Relaxed structures: Ga2PAs

One point defect at a time was put into Ga2PAs: P vacancy; P interstitial; Cu interstitial. The perfect cell has 32 atoms. Its lattice was held, and the atoms relaxed.

Ga2PAs (P-4m2), relaxed in LDA (Quantum ESPRESSO):
{"group": "P-4m2", "cell": {"a": 3.886, "c": 5.497}, "sites": [["As", "1c", 0.5, 0.5, 0.5], ["Ga", "2g", 0, 0.5, 0.2409], ["P", "1a", 0, 0, 0]]}

A neutral P vacancy in Ga2PAs (P-4m2), 32-atom cell, relaxed in LDA (Quantum ESPRESSO):
{"group": "I-42m", "cell": {"a": 10.991, "c": 10.995}, "sites": [["As", "16j", 0.0014, 0.2456, 0.7565], ["Ga", "8i", 0.1167, 0.1167, 0.8988], ["Ga", "8i", 0.1245, 0.1245, 0.3763], ["Ga", "16j", 0.1248, 0.3727, 0.6225], ["P", "2b", 0, 0, 0.5], ["P", "4c", 0, 0.5, 0], ["P", "8i", 0.2489, 0.2489, 0.5009]]}

A neutral P interstitial in Ga2PAs (P-4m2), 32-atom cell, spin-polarized, relaxed in LDA (Quantum ESPRESSO):
33
Lattice="7.7719 0 5.4974 0 7.7719 5.4974 -7.7719 0 5.4974" pbc="T T T"
Ga 0.013 1.808 1.367
As 1.947 1.944 2.799
Ga -2.261 0.131 4.14
Ga 1.962 3.913 4.192
P -4.113 0.035 5.495
P -3.875 3.897 5.497
P -0.003 4.06 5.461
P -0.037 7.735 5.498
P -0.91 0.373 6.019
Ga -3.907 1.97 6.833
Ga 3.913 1.962 6.803
Ga -3.79 5.813 6.84
Ga -0.025 2.267 6.872
Ga 0.05 5.89 6.881
As 1.944 1.947 8.196
As 5.828 2.026 8.241
As 2.064 5.793 8.197
As -1.978 2.064 8.296
As -5.746 5.828 8.251
As -1.89 5.892 8.332
Ga -1.881 0.05 9.611
Ga 1.808 0.013 9.628
Ga 2.266 7.747 9.62
Ga -1.935 3.936 9.749
Ga 1.97 3.865 9.659
Ga 5.814 3.982 9.652
P 0.373 6.863 10.475
P 0.035 3.658 10.997
P -3.882 3.89 10.995
P 4.059 7.769 11.031
Ga -3.836 5.837 12.24
Ga 0.131 5.51 12.352
As -1.88 5.882 13.657

A neutral Cu interstitial in Ga2PAs (P-4m2), 32-atom cell, relaxed in LDA (Quantum ESPRESSO):
{"group": "Fmm2", "cell": {"a": 15.544, "b": 15.544, "c": 10.995}, "sites": [["As", "8c", 0, 0.1259, 0.1325], ["As", "8c", 0, 0.1275, 0.6288], ["As", "16e", 0.2496, 0.125, 0.131], ["Cu", "4a", 0, 0, 0.7677], ["Ga", "4a", 0, 0, 0.0067], ["Ga", "4a", 0, 0, 0.4996], ["Ga", "8b", 0.25, 0.25, 0.002], ["Ga", "8c", 0, 0.2471, 0.9972], ["Ga", "8d", 0.247, 0, 0.5032], ["Ga", "16e", 0.1252, 0.1249, 0.2612], ["Ga", "16e", 0.1264, 0.1263, 0.761], ["P", "8d", 0.1247, 0, 0.3806], ["P", "8d", 0.1266, 0, 0.8834], ["P", "16e", 0.1256, 0.2495, 0.3813]]}
